Computed properties of Cr3SiO8 (Pmmm)

The starting structure is that of CrO2 (P4_2/mnm), with 1/4 of the Cr replaced by Si in one ordered arrangement.

Method
We optimised the atoms and lattice with plane-wave PBE in Quantum ESPRESSO, keeping the symmetry. For comparison we relaxed it with the machine-learned potential PET-OMat-S.

Computing times, on virtual CPUs of a shared server
Method | k-points | One run
PBE (Quantum ESPRESSO) | 11×5×5 | 2.6 min on 8 CPUs
r2SCAN (VASP) | 11×5×5 | not given
PET-OMat-S | n/a | under 1 s on 1 CPU
One run is the wall time to compute the 12-atom cell from scratch, at fixed geometry with those k-points, plus any analysis of its bands, orbitals and charges, which differs between methods.

The density of states is a broadened average over interpolated bands, and can be 20% or more from the value at the Fermi level itself. PBE often misses the gap of magnetic compounds like this one. Bulk Cr3SiO8 was computed with parallel spins. At its relaxed geometry under PBE, one antiparallel start ends about 130 meV per magnetic atom higher, and no other order was tried. The k-mesh alone can make changes of about 3% in the density of states, so its trend here is hardly resolved.

Properties
Property | Method and value
Formation energy (eV/atom) | PBE gives −2.045
Spin moment per atom (μB) | PBE gives 0.50
Volume per atom (Å³) | PBE gives 9.27, PET-OMat-S gives 9.49
Bulk modulus (GPa) | PET-OMat-S gives 215
Density of states within 0.4 eV of E_F (states/eV per atom) | PBE gives 0.31

It has no band gap in PBE, and the states at the Fermi level are mainly Cr d and O p.

Stability
At 0 K, PET-OMat-S finds no imaginary vibration in a supercell of 24 atoms.

Structure
The crystal is orthorhombic (Pmmm). Its primitive cell in extended XYZ format, in Å:
12
Lattice="0 0 -2.8498 0 6.232 0 6.2646 0 0" pbc="T T T"
O 5.109 0 0
O 3.132 5.008 -1.425
O 1.155 0 0
O 3.132 1.224 -1.425
O 1.891 3.116 0
O 0 1.833 -1.425
O 4.374 3.116 0
O 0 4.399 -1.425
Si 0 0 -1.425
Cr 3.132 0 0
Cr 3.132 3.116 -1.425
Cr 0 3.116 0